Relaxed structures: CrMoAs2

Hydrostatic pressure was applied to CrMoAs2. The atoms and the lattice relaxed at each pressure.

CrMoAs2 (Pmc21), relaxed in r2SCAN:
{"group": "Pmc2_1", "cell": {"a": 3.309, "b": 6.24, "c": 5.844}, "sites": [["As", "2a", 0, 0.3348, 0.6867], ["As", "2b", 0.5, 0.1938, 0.3076], ["Cr", "2b", 0.5, 0.432, 0.9826], ["Mo", "2a", 0, 0.0641, 0.0041]]}

CrMoAs2 (Pmc21), relaxed in HSE06:
{"group": "Pmc2_1", "cell": {"a": 3.249, "b": 6.202, "c": 5.843}, "sites": [["As", "2a", 0, 0.334, 0.6838], ["As", "2b", 0.5, 0.1946, 0.3103], ["Cr", "2b", 0.5, 0.4315, 0.9835], ["Mo", "2a", 0, 0.0659, 0.0035]]}

CrMoAs2 (Pmc21), relaxed in HSE12s:
{"group": "Pmc2_1", "cell": {"a": 3.234, "b": 6.201, "c": 5.866}, "sites": [["As", "2a", 0, 0.3323, 0.6832], ["As", "2b", 0.5, 0.1916, 0.3099], ["Cr", "2b", 0.5, 0.4323, 0.9853], ["Mo", "2a", 0, 0.0682, 0.0026]]}

CrMoAs2 (Pmc21), at 4 GPa, relaxed in r2SCAN:
{"group": "Pmc2_1", "cell": {"a": 3.276, "b": 6.207, "c": 5.804}, "sites": [["As", "2a", 0, 0.3346, 0.6852], ["As", "2b", 0.5, 0.1952, 0.3091], ["Cr", "2b", 0.5, 0.4319, 0.9825], ["Mo", "2a", 0, 0.064, 0.0042]]}

CrMoAs2 (Pmc21), at 4 GPa, relaxed in PBEsol:
{"group": "Pmc2_1", "cell": {"a": 3.232, "b": 6.206, "c": 5.75}, "sites": [["As", "2a", 0, 0.3333, 0.6839], ["As", "2b", 0.5, 0.1987, 0.3106], ["Cr", "2b", 0.5, 0.4328, 0.9827], ["Mo", "2a", 0, 0.0623, 0.0039]]}

CrMoAs2 (Pmc21), at 4 GPa, relaxed in HSE06:
{"group": "Pmc2_1", "cell": {"a": 3.222, "b": 6.171, "c": 5.802}, "sites": [["As", "2a", 0, 0.334, 0.6829], ["As", "2b", 0.5, 0.196, 0.3114], ["Cr", "2b", 0.5, 0.4313, 0.9832], ["Mo", "2a", 0, 0.0654, 0.0036]]}

CrMoAs2 (Pmc21), at 4 GPa, relaxed in HSE12s:
{"group": "Pmc2_1", "cell": {"a": 3.208, "b": 6.166, "c": 5.823}, "sites": [["As", "2a", 0, 0.3325, 0.6822], ["As", "2b", 0.5, 0.1933, 0.3112], ["Cr", "2b", 0.5, 0.4321, 0.9847], ["Mo", "2a", 0, 0.0677, 0.0028]]}

CrMoAs2 (Pmc21), at 8 GPa, relaxed in r2SCAN:
{"group": "Pmc2_1", "cell": {"a": 3.247, "b": 6.177, "c": 5.769}, "sites": [["As", "2a", 0, 0.3344, 0.6841], ["As", "2b", 0.5, 0.1965, 0.3103], ["Cr", "2b", 0.5, 0.4318, 0.9823], ["Mo", "2a", 0, 0.0638, 0.0043]]}

CrMoAs2 (Pmc21), at 8 GPa, relaxed in PBEsol:
{"group": "Pmc2_1", "cell": {"a": 3.203, "b": 6.177, "c": 5.721}, "sites": [["As", "2a", 0, 0.333, 0.683], ["As", "2b", 0.5, 0.1998, 0.3115], ["Cr", "2b", 0.5, 0.4326, 0.9826], ["Mo", "2a", 0, 0.0623, 0.0039]]}

CrMoAs2 (Pmc21), at 8 GPa, relaxed in HSE06:
{"group": "Pmc2_1", "cell": {"a": 3.197, "b": 6.142, "c": 5.767}, "sites": [["As", "2a", 0, 0.334, 0.6821], ["As", "2b", 0.5, 0.1973, 0.3123], ["Cr", "2b", 0.5, 0.4312, 0.983], ["Mo", "2a", 0, 0.065, 0.0036]]}

CrMoAs2 (Pmc21), at 8 GPa, relaxed in HSE12s:
{"group": "Pmc2_1", "cell": {"a": 3.184, "b": 6.135, "c": 5.786}, "sites": [["As", "2a", 0, 0.3327, 0.6815], ["As", "2b", 0.5, 0.1948, 0.3122], ["Cr", "2b", 0.5, 0.4319, 0.9843], ["Mo", "2a", 0, 0.0671, 0.003]]}

CrMoAs2 (Pmc21), at 12 GPa, relaxed in r2SCAN:
{"group": "Pmc2_1", "cell": {"a": 3.22, "b": 6.15, "c": 5.737}, "sites": [["As", "2a", 0, 0.3342, 0.6831], ["As", "2b", 0.5, 0.1976, 0.3113], ["Cr", "2b", 0.5, 0.4317, 0.9823], ["Mo", "2a", 0, 0.0637, 0.0043]]}

CrMoAs2 (Pmc21), at 12 GPa, relaxed in PBEsol:
{"group": "Pmc2_1", "cell": {"a": 3.176, "b": 6.151, "c": 5.694}, "sites": [["As", "2a", 0, 0.3328, 0.6822], ["As", "2b", 0.5, 0.2008, 0.3123], ["Cr", "2b", 0.5, 0.4325, 0.9826], ["Mo", "2a", 0, 0.0622, 0.0039]]}

CrMoAs2 (Pmc21), at 12 GPa, relaxed in HSE06:
{"group": "Pmc2_1", "cell": {"a": 3.174, "b": 6.117, "c": 5.735}, "sites": [["As", "2a", 0, 0.334, 0.6815], ["As", "2b", 0.5, 0.1984, 0.313], ["Cr", "2b", 0.5, 0.4311, 0.9828], ["Mo", "2a", 0, 0.0647, 0.0037]]}

CrMoAs2 (Pmc21), at 12 GPa, relaxed in HSE12s:
{"group": "Pmc2_1", "cell": {"a": 3.161, "b": 6.108, "c": 5.751}, "sites": [["As", "2a", 0, 0.3329, 0.6808], ["As", "2b", 0.5, 0.1962, 0.3131], ["Cr", "2b", 0.5, 0.4317, 0.984], ["Mo", "2a", 0, 0.0667, 0.0031]]}
